Relaxed structures: InGaS2

Sheets with different numbers of (0001) layers were taken from layered InGaS2, stacked as in the bulk. Indices refer to the conventional cell of the ordered crystal (R3m). Each sheet stands free in vacuum, and its atoms and in-plane lattice relaxed.

InGaS2 (R3m), relaxed in PBE+D3(BJ) (Quantum ESPRESSO):
{"group": "R3m", "cell": {"a": 3.721, "c": 23.585}, "sites": [["Ga", "3a", 0, 0, 0.1144], ["In", "3a", 0, 0, 0.0031], ["S", "3a", 0, 0, 0.6156], ["S", "3a", 0, 0, 0.8246]]}
